Orthorhombic BaMgGa4 from first principles

BaMgGa4 was built from BaCaAl4 (P2/m; itself made from BaSi2 by substitution) by replacing Al by Ga, then replacing Ca by Mg.

We optimised the atoms and lattice with plane-wave PBE in our DFT code, keeping the symmetry. For comparison we relaxed it with the machine-learned potential MACE-MPA-0.

Computing times, on virtual CPUs of a shared Intel Xeon (Granite Rapids) server
Method | k-points | One run
PBE (our DFT code) | 8×7×5 | 29 s on 1 CPU
rSCAN (GPAW) | 8×7×5 | not given
MACE-MPA-0 | n/a | under 1 s on 1 CPU
One run is the wall time to compute the 6-atom cell from scratch, at fixed geometry with those k-points, plus any analysis of its bands, orbitals and charges, which differs between methods.

A machine-learned potential finds that this structure, once disturbed, distorts and gains at least 65 meV per atom. The density of states is a broadened average over interpolated bands, and can be 20% or more from the value at the Fermi level itself.

Orthorhombic, Pmmm (No. 47), with a = 4.438 Å, b = 4.557 Å, c = 7.474 Å
Ga 2t (1/2, 1/2, 0.160), 2r (0, 1/2, 0.319)
Mg 1a (0, 0, 0)
Ba 1d (1/2, 0, 1/2)

Property | PBE | MACE-MPA-0
Formation energy (eV/atom) | −0.236 | −0.243
Volume per atom (Å³) | 25.19 | 25.03
Density of states at E_F (states/eV per atom) | 0.46 | n/a
Highest phonon at Γ (cm⁻¹) | 252 | 244

It has no band gap in PBE, and the states at the Fermi level are mainly Ga p.

At 0 K, PBE finds it unstable against strain, though PBE in the program GPAW finds no imaginary vibration at the zone centre.